Monoclinic Tl2K2SeS from first principles

This crystal was built from RbKS (Pnma) by replacing Rb by Cs, then replacing Cs by Tl, then making a 2 + 2 superlattice of S and Se (010) planes.

Method
r2SCAN: meta-GGA DFT (VASP), gave the structure
HSE06: hybrid DFT (VASP), at the r2SCAN geometry
PBEsol: plane-wave DFT (GPAW), relaxed for itself

Computing times, on virtual CPUs of a shared Intel Xeon server
Method | k-points | One run
r2SCAN (VASP) | 3×2×2 | not given
PBEsol (GPAW) | 3×2×2 | 3.6 min on 8 CPUs
rSCAN (VASP) | 3×2×2 | not given
HSE06 (VASP) | 2×1×1 | not given
One run is the wall time to compute the 24-atom cell from scratch, at fixed geometry with those k-points, plus any analysis of its bands, orbitals and charges, which differs between methods.

Spin-orbit coupling is left out of the properties listed below, though the crystal holds Tl. The formation energy's elemental references include the S8 molecule.

Structure
data_Tl2K2SeS
_symmetry_space_group_name_H-M 'P21/c'
_symmetry_Int_Tables_number 14
_cell_length_a 9.853
_cell_length_b 10.473
_cell_length_c 7.405
_cell_angle_alpha 90
_cell_angle_beta 90.02
_cell_angle_gamma 90
loop_
_atom_site_label
_atom_site_fract_x
_atom_site_fract_y
_atom_site_fract_z
Se1 0.1265 0.5706 0.2849
S1 0.377 0.0694 0.2101
K1 0.1307 0.8872 0.3453
K2 0.3802 0.386 0.1393
Tl1 0.1305 0.1604 0.0138
Tl2 0.6194 0.154 0.0081

Stability
At 0 K, the machine-learned potential PET-OMat-S finds no imaginary vibration in a supercell of 48 atoms.

Properties
Band gap (eV): r2SCAN gives 1.52, HSE06 gives 1.83, PBEsol gives 1.07
Formation energy (eV/atom): r2SCAN gives −0.885, PBEsol gives −0.714
Volume per atom (Å³): r2SCAN gives 31.84, PBEsol gives 30.28
Harmonic-mean electron mass (m_e): r2SCAN gives 0.554, PBEsol gives 0.536
Harmonic-mean hole mass (m_e): r2SCAN gives 1.65, PBEsol gives 1.96

In r2SCAN the gap is indirect; the valence edge is mainly Se p and S p; the conduction edge is mainly Tl p.